Relaxed structures: Zr2CS

In Zr2CS, one C atom in 8 was replaced by B, N or Cl. All runs used one cell of 32 atoms, in which the atoms and the lattice relaxed.

Cl substituting for C in Zr2CS (P63/mmc), 1 in 8, relaxed in PBEsol (VASP):
{"group": "P-3m1", "cell": {"a": 6.854, "c": 12.098}, "sites": [["C", "1a", 0, 0, 0], ["C", "3e", 0, 0.5, 0], ["C", "3f", 0, 0.5, 0.5], ["Cl", "1b", 0, 0, 0.5], ["S", "2d", "1/3", "2/3", 0.2453], ["S", "6i", 0.1666, 0.3331, 0.7503], ["Zr", "2d", "1/3", "2/3", 0.6027], ["Zr", "2d", "1/3", "2/3", 0.9002], ["Zr", "6i", 0.1654, 0.3308, 0.1001], ["Zr", "6i", 0.181, 0.362, 0.3935]]}

Cl substituting for C in Zr2CS (P63/mmc), 1 in 8, relaxed in LAK (VASP):
{"group": "P-3m1", "cell": {"a": 7.011, "c": 12.328}, "sites": [["C", "1a", 0, 0, 0], ["C", "3e", 0, 0.5, 0], ["C", "3f", 0, 0.5, 0.5], ["Cl", "1b", 0, 0, 0.5], ["S", "2d", "1/3", "2/3", 0.2429], ["S", "6i", 0.1664, 0.3329, 0.7498], ["Zr", "2d", "1/3", "2/3", 0.6016], ["Zr", "2d", "1/3", "2/3", 0.9019], ["Zr", "6i", 0.1652, 0.3303, 0.098], ["Zr", "6i", 0.1861, 0.3722, 0.3928]]}
